Relaxed structures: InGaSSe

One point defect at a time was put into InGaSSe: S vacancy; In-on-Ga antisite. The perfect cell has 32 atoms. Its lattice was held, and the atoms relaxed.

InGaSSe (P-6m2), relaxed in r2SCAN+D3(BJ):
{"group": "P-6m2", "cell": {"a": 3.809, "c": 16.247}, "sites": [["Ga", "2h", "1/3", "2/3", 0.4252], ["In", "2g", 0, 0, 0.0856], ["S", "2h", "1/3", "2/3", 0.1596], ["Se", "2g", 0, 0, 0.3558]]}

A neutral S vacancy in InGaSSe (P-6m2), 32-atom cell, relaxed in r2SCAN+D3(BJ):
{"group": "P3m1", "cell": {"a": 7.619, "c": 16.247}, "sites": [["Ga", "1a", 0, 0, 0.4265], ["Ga", "1a", 0, 0, 0.576], ["Ga", "3d", 0.0002, 0.5001, 0.5777], ["Ga", "3d", 0.5003, 0.0005, 0.4277], ["In", "1b", "1/3", "2/3", 0.0826], ["In", "1b", "1/3", "2/3", 0.9118], ["In", "3d", 0.3007, 0.1504, 0.909], ["In", "3d", 0.3285, 0.1642, 0.0831], ["S", "1a", 0, 0, 0.1614], ["S", "3d", 0.5003, 0.0005, 0.1562], ["S", "3d", 0.5017, 0.0034, 0.8409], ["Se", "1b", "1/3", "2/3", 0.3585], ["Se", "1b", "1/3", "2/3", 0.6468], ["Se", "3d", 0.3315, 0.1658, 0.647], ["Se", "3d", 0.3341, 0.167, 0.3579]]}

A neutral S vacancy in InGaSSe (P-6m2), 32-atom cell, relaxed in rVV10:
{"group": "P3m1", "cell": {"a": 7.784, "c": 16.206}, "sites": [["Ga", "1a", 0, 0, 0.4247], ["Ga", "1a", 0, 0, 0.5774], ["Ga", "3d", 0.0001, 0.5001, 0.5794], ["Ga", "3d", 0.5003, 0.0006, 0.426], ["In", "1b", "1/3", "2/3", 0.0836], ["In", "1b", "1/3", "2/3", 0.9095], ["In", "3d", 0.3006, 0.1503, 0.9069], ["In", "3d", 0.3287, 0.1643, 0.0851], ["S", "1a", 0, 0, 0.1645], ["S", "3d", 0.0003, 0.5002, 0.1589], ["S", "3d", 0.5016, 0.0032, 0.8382], ["Se", "1b", "1/3", "2/3", 0.3548], ["Se", "1b", "1/3", "2/3", 0.6502], ["Se", "3d", 0.331, 0.1655, 0.6507], ["Se", "3d", 0.3341, 0.167, 0.3542]]}

A neutral In-on-Ga antisite in InGaSSe (P-6m2), 32-atom cell, relaxed in r2SCAN+D3(BJ):
{"group": "P3m1", "cell": {"a": 7.619, "c": 16.247}, "sites": [["Ga", "1a", 0, 0, 0.4145], ["Ga", "3d", 0.5013, 0.0026, 0.4254], ["Ga", "3d", 0.5025, 0.005, 0.5758], ["In", "1a", 0, 0, 0.5722], ["In", "1b", "1/3", "2/3", 0.0859], ["In", "1b", "1/3", "2/3", 0.915], ["In", "3d", 0.3332, 0.1666, 0.9147], ["In", "3d", 0.3334, 0.1667, 0.0859], ["S", "1a", 0, 0, 0.1599], ["S", "1a", 0, 0, 0.8406], ["S", "3d", 0.0002, 0.5001, 0.1597], ["S", "3d", 0.0005, 0.5002, 0.841], ["Se", "1b", "1/3", "2/3", 0.3579], ["Se", "1b", "1/3", "2/3", 0.642], ["Se", "3d", 0.3391, 0.1695, 0.3519], ["Se", "3d", 0.3469, 0.1734, 0.6495]]}

A neutral In-on-Ga antisite in InGaSSe (P-6m2), 32-atom cell, relaxed in rVV10:
{"group": "P3m1", "cell": {"a": 7.784, "c": 16.206}, "sites": [["Ga", "1a", 0, 0, 0.4133], ["Ga", "3d", 0.501, 0.0019, 0.4238], ["Ga", "3d", 0.5021, 0.0042, 0.5772], ["In", "1a", 0, 0, 0.5742], ["In", "1b", "1/3", "2/3", 0.0876], ["In", "1b", "1/3", "2/3", 0.9136], ["In", "3d", 0.3332, 0.1666, 0.9131], ["In", "3d", 0.3334, 0.1667, 0.0874], ["S", "1a", 0, 0, 0.1622], ["S", "1a", 0, 0, 0.838], ["S", "3d", 0.0001, 0.5001, 0.1622], ["S", "3d", 0.0006, 0.5003, 0.8387], ["Se", "1b", "1/3", "2/3", 0.3539], ["Se", "1b", "1/3", "2/3", 0.6458], ["Se", "3d", 0.3389, 0.1694, 0.3487], ["Se", "3d", 0.3471, 0.1736, 0.6527]]}
